Relaxed structures: Ga2NAs

In Ga2NAs, one As atom in 7 was replaced by Si, S or Sb. All runs used one cell of 28 atoms, in which the atoms and the lattice relaxed.

Si substituting for As in Ga2NAs (R3m), 1 in 7, relaxed in PBEsol:
{"group": "R3", "cell": {"a": 9.369, "c": 18.209}, "sites": [["As", "9b", 0.0499, 0.8091, 0.7169], ["As", "9b", 0.1454, 0.425, 0.0504], ["Ga", "3a", 0, 0, 0.4457], ["Ga", "3a", 0, 0, 0.9168], ["Ga", "9b", 0.0438, 0.8161, 0.1142], ["Ga", "9b", 0.0486, 0.81, 0.5815], ["Ga", "9b", 0.1416, 0.4278, 0.9153], ["Ga", "9b", 0.1426, 0.426, 0.4449], ["N", "3a", 0, 0, 0.5526], ["N", "9b", 0.0473, 0.8082, 0.2208], ["N", "9b", 0.1414, 0.4264, 0.5516], ["Si", "3a", 0, 0, 0.0482]]}

S substituting for As in Ga2NAs (R3m), 1 in 7, relaxed in PBEsol:
{"group": "R3", "cell": {"a": 9.482, "c": 17.889}, "sites": [["As", "9b", 0.0547, 0.8137, 0.0038], ["As", "9b", 0.1422, 0.4264, 0.3375], ["Ga", "3a", 0, 0, 0.198], ["Ga", "3a", 0, 0, 0.7302], ["Ga", "9b", 0.0463, 0.8088, 0.8674], ["Ga", "9b", 0.0465, 0.8102, 0.3964], ["Ga", "9b", 0.1436, 0.4287, 0.201], ["Ga", "9b", 0.1476, 0.4263, 0.7308], ["N", "3a", 0, 0, 0.8391], ["N", "9b", 0.0474, 0.8134, 0.5047], ["N", "9b", 0.1457, 0.4309, 0.8401], ["S", "3a", 0, 0, 0.3377]]}

Sb substituting for As in Ga2NAs (R3m), 1 in 7, relaxed in PBEsol:
{"group": "R3", "cell": {"a": 9.499, "c": 18.251}, "sites": [["As", "9b", 0.0474, 0.2361, 0.3305], ["As", "9b", 0.1427, 0.7123, 0.6631], ["Ga", "3a", 0, 0, 0.2679], ["Ga", "3a", 0, 0, 0.8067], ["Ga", "9b", 0.0456, 0.2396, 0.9366], ["Ga", "9b", 0.0485, 0.2391, 0.4663], ["Ga", "9b", 0.1337, 0.7169, 0.2654], ["Ga", "9b", 0.1446, 0.7162, 0.7987], ["N", "3a", 0, 0, 0.1609], ["N", "9b", 0.0474, 0.24, 0.8299], ["N", "9b", 0.1404, 0.715, 0.1593], ["Sb", "3a", 0, 0, 0.6656]]}
